Relaxed structures: WMo3Ru12

One point defect at a time was put into WMo3Ru12: Ru vacancy (next to 3 Mo, 8 Ru and 1 W); Mo-on-Ru antisite (next to 3 Mo, 8 Ru and 1 W); W-on-Ru antisite (next to 2 Mo, 8 Ru and 2 W). The perfect cell has 48 atoms. Its lattice was held, and the atoms relaxed.

WMo3Ru12 (P-6m2), relaxed in r2SCAN:
{"group": "P-6m2", "cell": {"a": 5.462, "c": 8.662}, "sites": [["Mo", "1a", 0, 0, 0], ["Mo", "2i", "2/3", "1/3", 0.2491], ["Ru", "3j", 0.0003, 0.5001, 0], ["Ru", "3k", 0.5003, 0.0006, 0.5], ["Ru", "6n", 0.1669, 0.3339, 0.25], ["W", "1b", 0, 0, 0.5]]}

WMo3Ru12 (P-6m2), relaxed in PBEsol:
{"group": "P-6m2", "cell": {"a": 5.435, "c": 8.63}, "sites": [["Mo", "1a", 0, 0, 0], ["Mo", "2h", "1/3", "2/3", 0.2493], ["Ru", "3j", 0.5002, 0.0005, 0], ["Ru", "3k", 0.0002, 0.5001, 0.5], ["Ru", "6n", 0.3343, 0.1671, 0.2498], ["W", "1b", 0, 0, 0.5]]}

A neutral Ru vacancy (next to 3 Mo, 8 Ru and 1 W) in WMo3Ru12 (P-6m2), 48-atom cell, relaxed in r2SCAN:
47
Lattice="0 0 -8.6617 8.1932 -4.7304 0 0 -9.4607 0" pbc="T T T"
Ru 6.828 -11.827 -8.658
Ru 1.367 -7.097 -8.657
Ru 0.001 -4.73 -8.658
Mo 2.726 -4.716 -8.654
Ru 5.467 -4.727 -8.657
Mo 8.178 -4.733 -8.654
Ru 1.365 -2.371 -8.657
Mo 5.436 -9.446 -8.649
Mo 2.734 -11.017 -6.502
Ru 5.475 -11.027 -6.497
Ru 1.388 -8.692 -6.496
Ru 4.095 -8.671 -6.497
Ru 6.825 -8.689 -6.497
Mo 0.008 -6.312 -6.504
Ru 2.759 -6.317 -6.496
Mo 5.446 -6.32 -6.502
Ru 8.186 -6.312 -6.497
Ru 1.368 -3.938 -6.497
Ru 4.097 -3.933 -6.497
Ru 6.825 -3.946 -6.497
Ru 4.095 -11.818 -4.324
Ru 6.831 -11.825 -4.335
Ru 2.752 -9.436 -4.299
W 5.442 -9.449 -4.343
Ru 1.365 -7.095 -4.335
Ru 4.085 -7.126 -4.299
Ru 6.82 -7.098 -4.324
Ru 0.001 -4.734 -4.335
W 2.725 -4.717 -4.339
Ru 5.465 -4.733 -4.335
W 8.178 -4.732 -4.339
Ru 1.369 -2.366 -4.335
Ru 6.832 -13.404 -2.165
Ru 5.474 -11.028 -2.167
Mo 8.185 -11.032 -2.157
Ru 1.385 -8.679 -2.168
Ru 6.825 -8.687 -2.167
Ru 2.747 -6.32 -2.168
Mo 5.452 -6.291 -2.157
Ru 1.368 -3.945 -2.165
Ru 4.103 -3.949 -2.164
Ru 0.009 -1.579 -2.164
Mo 2.712 -1.576 -2.157
Ru 4.099 -11.818 -0.008
Ru 2.751 -9.431 -0.03
Ru 4.08 -7.127 -0.03
Ru 6.822 -7.101 -0.008

A neutral Ru vacancy (next to 3 Mo, 8 Ru and 1 W) in WMo3Ru12 (P-6m2), 48-atom cell, relaxed in PBEsol:
47
Lattice="0 0 -8.6296 8.1529 -4.7071 0 0 -9.4142 0" pbc="T T T"
Ru 6.793 -11.768 -8.626
Mo 5.407 -9.398 -8.625
Ru 1.362 -7.062 -8.624
Ru 0 -4.706 -8.626
Mo 2.714 -4.697 -8.626
Ru 5.44 -4.703 -8.626
Mo 8.142 -4.709 -8.626
Ru 1.358 -2.36 -8.626
Mo 2.72 -10.964 -6.477
Ru 5.448 -10.972 -6.474
Ru 1.38 -8.645 -6.474
Ru 4.073 -8.627 -6.475
Ru 6.791 -8.646 -6.474
Mo 0.006 -6.28 -6.478
Ru 2.741 -6.287 -6.474
Mo 5.42 -6.287 -6.477
Ru 8.146 -6.282 -6.474
Ru 1.359 -3.917 -6.474
Ru 4.078 -3.913 -6.474
Ru 6.789 -3.926 -6.474
Ru 4.076 -11.76 -4.309
Ru 6.795 -11.767 -4.319
Ru 2.734 -9.389 -4.291
W 5.411 -9.4 -4.317
Ru 1.36 -7.061 -4.321
Ru 4.062 -7.087 -4.291
Ru 6.788 -7.064 -4.309
Ru -0.001 -4.708 -4.319
W 2.714 -4.697 -4.319
Ru 5.438 -4.707 -4.318
W 8.142 -4.709 -4.319
Ru 1.36 -2.357 -4.318
Mo 2.708 -10.974 -2.151
Ru 5.45 -10.981 -2.157
Mo 8.147 -10.98 -2.151
Ru 1.381 -8.633 -2.157
Ru 6.8 -8.643 -2.157
Ru 2.732 -6.294 -2.157
Mo 5.423 -6.272 -2.151
Ru 1.362 -3.923 -2.156
Ru 4.085 -3.926 -2.155
Ru 6.796 -3.925 -2.156
Ru 0.008 -1.575 -2.155
Ru 4.079 -11.76 -0.007
Ru 2.733 -9.385 -0.023
Ru 4.059 -7.089 -0.023
Ru 6.789 -7.066 -0.007

A neutral Mo-on-Ru antisite (next to 3 Mo, 8 Ru and 1 W) in WMo3Ru12 (P-6m2), 48-atom cell, relaxed in r2SCAN:
48
Lattice="0 0 -8.6617 8.1932 -4.7304 0 0 -9.4607 0" pbc="T T T"
Mo 2.733 -4.731 -8.654
Ru 5.463 -4.722 -8.653
Ru 1.359 -2.37 -8.653
Mo 0.001 -0.001 -8.654
Mo 5.496 -9.48 -8.562
Ru 6.833 -13.401 -6.497
Ru 5.462 -11.059 -6.498
Ru 1.371 -8.669 -6.496
Ru 4.093 -8.67 -6.498
Ru 6.846 -8.661 -6.498
Mo 0.006 -6.311 -6.503
Ru 2.731 -6.314 -6.496
Mo 5.468 -6.298 -6.499
Ru 1.367 -3.947 -6.497
Ru 4.098 -3.944 -6.498
Ru 0.002 -1.577 -6.498
Mo 2.726 -1.587 -6.499
W 5.499 -9.482 -4.431
Ru 6.834 -11.829 -4.319
Ru 2.751 -9.476 -4.319
Ru 1.371 -7.099 -4.331
Ru 4.12 -7.105 -4.319
Ru 6.824 -7.093 -4.324
Ru 0.006 -4.735 -4.319
W 2.735 -4.732 -4.34
Ru 5.464 -4.727 -4.339
Ru 1.363 -2.368 -4.339
Ru 4.092 -2.363 -4.324
W 0.004 -0.003 -4.34
Ru 5.42 -11.017 -2.167
Mo 8.186 -11.033 -2.157
Ru 1.333 -8.655 -2.165
Mo 4.055 -8.648 -2.157
Ru 6.789 -8.646 -2.167
Ru 2.7 -6.288 -2.165
Mo 5.504 -6.255 -2.158
Ru 8.189 -6.303 -2.165
Ru 1.355 -3.928 -2.166
Ru 4.091 -3.94 -2.165
Ru 6.811 -3.939 -2.166
Mo 2.707 -1.639 -2.158
Ru 4.095 -11.823 -0.01
Ru 6.83 -11.83 -0.013
Ru 2.748 -9.472 -0.013
Ru 1.374 -7.101 0
Ru 4.115 -7.105 -0.013
Ru 6.824 -7.096 -0.01
Ru 0.004 -4.73 -0.013

A neutral Mo-on-Ru antisite (next to 3 Mo, 8 Ru and 1 W) in WMo3Ru12 (P-6m2), 48-atom cell, relaxed in PBEsol:
48
Lattice="0 0 -8.6296 8.1529 -4.7071 0 0 -9.4142 0" pbc="T T T"
Mo 5.462 -9.43 -8.555
Mo 2.719 -4.707 -8.625
Ru 5.436 -4.699 -8.622
Ru 1.353 -2.358 -8.622
Mo 0 -0.001 -8.625
Ru 6.795 -13.336 -6.474
Ru 5.435 -11.003 -6.475
Ru 1.364 -8.624 -6.473
Ru 4.073 -8.628 -6.475
Ru 6.811 -8.619 -6.475
Mo 0.004 -6.278 -6.478
Ru 2.715 -6.283 -6.473
Mo 5.44 -6.269 -6.474
Ru 1.358 -3.924 -6.474
Ru 4.079 -3.924 -6.475
Ru 0.002 -1.571 -6.475
Mo 2.714 -1.576 -6.474
W 5.465 -9.431 -4.392
Ru 4.075 -11.765 -4.311
Ru 6.799 -11.772 -4.307
Ru 2.731 -9.425 -4.309
Ru 1.366 -7.065 -4.314
Ru 4.093 -7.067 -4.309
Ru 6.791 -7.06 -4.311
Ru 0.006 -4.71 -4.307
W 2.721 -4.708 -4.32
Ru 5.436 -4.703 -4.322
Ru 1.355 -2.357 -4.322
W 0.002 -0.002 -4.32
Ru 5.407 -10.975 -2.157
Mo 8.146 -10.979 -2.151
Ru 1.333 -8.613 -2.155
Ru 6.773 -8.609 -2.157
Ru 2.691 -6.262 -2.155
Ru 8.149 -6.276 -2.155
Mo 5.466 -6.238 -2.152
Ru 1.349 -3.908 -2.156
Ru 4.074 -3.919 -2.155
Ru 6.777 -3.921 -2.156
Mo 2.7 -1.615 -2.152
Mo 4.046 -8.612 -2.147
Ru 4.077 -11.764 -0.006
Ru 6.796 -11.773 -0.008
Ru 2.728 -9.422 -0.006
Ru 1.368 -7.066 0
Ru 4.089 -7.066 -0.006
Ru 6.792 -7.063 -0.006
Ru 0.005 -4.706 -0.008

A neutral W-on-Ru antisite (next to 2 Mo, 8 Ru and 2 W) in WMo3Ru12 (P-6m2), 48-atom cell, relaxed in r2SCAN:
{"group": "Amm2", "cell": {"a": 8.662, "b": 16.386, "c": 9.461}, "sites": [["Mo", "2a", 0, 0, 0.3342], ["Mo", "4c", 0.2372, 0, 0.0046], ["Mo", "4d", 0, 0.1674, 0.8334], ["Mo", "8f", 0.2482, 0.1666, 0.5004], ["Ru", "2a", 0, 0, 0.8333], ["Ru", "4c", 0.2499, 0, 0.5013], ["Ru", "4d", 0, 0.083, 0.5837], ["Ru", "4d", 0, 0.0845, 0.0844], ["Ru", "4d", 0, 0.1664, 0.3339], ["Ru", "4d", 0, 0.2497, 0.5835], ["Ru", "4e", 0.5, 0.0834, 0.0773], ["Ru", "4e", 0.5, 0.0837, 0.5794], ["Ru", "4e", 0.5, 0.1669, 0.3319], ["Ru", "4e", 0.5, 0.2496, 0.5822], ["Ru", "8f", 0.2489, 0.2494, 0.2497], ["Ru", "8f", 0.2506, 0.1668, 0.0001], ["Ru", "8f", 0.2512, 0.0834, 0.7528], ["Ru", "8f", 0.2514, 0.0835, 0.2502], ["W", "2b", 0.5, 0, 0.3323], ["W", "2b", 0.5, 0, 0.8269], ["W", "4e", 0.5, 0.1714, 0.8344]]}

A neutral W-on-Ru antisite (next to 2 Mo, 8 Ru and 2 W) in WMo3Ru12 (P-6m2), 48-atom cell, relaxed in PBEsol:
{"group": "Amm2", "cell": {"a": 8.63, "b": 16.306, "c": 9.414}, "sites": [["Mo", "2a", 0, 0, 0.6673], ["Mo", "4c", 0.2394, 0, 0.3372], ["Mo", "4d", 0, 0.1673, 0.1667], ["Mo", "8f", 0.2487, 0.1666, 0.8336], ["Ru", "2a", 0, 0, 0.1666], ["Ru", "4c", 0.2498, 0, 0.8347], ["Ru", "4d", 0, 0.083, 0.9168], ["Ru", "4d", 0, 0.0844, 0.4176], ["Ru", "4d", 0, 0.1665, 0.667], ["Ru", "4d", 0, 0.2498, 0.9169], ["Ru", "4e", 0.5, 0.0836, 0.9132], ["Ru", "4e", 0.5, 0.0836, 0.4125], ["Ru", "4e", 0.5, 0.1669, 0.6653], ["Ru", "4e", 0.5, 0.2498, 0.9158], ["Ru", "8f", 0.2488, 0.2494, 0.5829], ["Ru", "8f", 0.2502, 0.1667, 0.3336], ["Ru", "8f", 0.2504, 0.0834, 0.0853], ["Ru", "8f", 0.2508, 0.0836, 0.5836], ["W", "2b", 0.5, 0, 0.1622], ["W", "2b", 0.5, 0, 0.6656], ["W", "4e", 0.5, 0.1706, 0.1675]]}
